NbSiCSn (Pmn21)

NbSiCSn was modelled from GeSiCSn (Pmn21; itself made from SiC by substitution) by replacing Ge by Pb, then replacing Pb by Nb.

Method
GPAW relaxed the cell in PBEsol, with GPAW's PBE PAW data sets, plane waves to 550 eV, Gaussian smearing of 0.1 eV. A copy was also relaxed with the machine-learned potential MACE-MPA-0 and SCAN (VASP).

Computing times, on virtual CPUs of a shared server
Method | k-points | One run
PBEsol (GPAW) | 12×4×7 | 2.9 min on 4 CPUs
SCAN (VASP) | 12×4×7 | not given
MACE-MPA-0 | n/a | under 1 s on 1 CPU
One run is the wall time to compute the 8-atom cell from scratch, at fixed geometry with those k-points, plus any analysis of its bands, orbitals and charges, which differs between methods.

A machine-learned potential finds that this structure, once disturbed, distorts and gains at least 24 meV per atom. The density of states is a broadened average over interpolated bands, and can be 20% or more from the value at the Fermi level itself. The formation energy's elemental references include diamond-cubic C.

Structure
{"space_group": "Pmn21 (No. 31)", "abc_angstrom": [3.127, 9.115, 4.326], "angles": [90, 90, 90], "sites": [["C", "2a", 0, 0.9347, 0.0576], ["Si", "2a", 0, 0.0963, 0.7884], ["Nb", "2a", 0, 0.4083, 0.8376], ["Sn", "2a", 0, 0.7239, 0.8164]]}

Stability
At 0 K, MACE-MPA-0 finds no imaginary vibration in a supercell of 64 atoms. In PBEsol it is unstable against its elements.

Properties
Property | PBEsol | MACE-MPA-0 | SCAN
Formation energy (eV/atom) | 0.194 | 0.117 | 0.189
Volume per atom (Å³) | 15.41 | 15.67 | 15.77
Bulk modulus (GPa) | n/a | 137 | n/a
Density of states within 0.4 eV of E_F (states/eV per atom) | 0.47 | n/a | 0.44

It has no band gap in PBEsol, and the states at the Fermi level are mainly Nb d.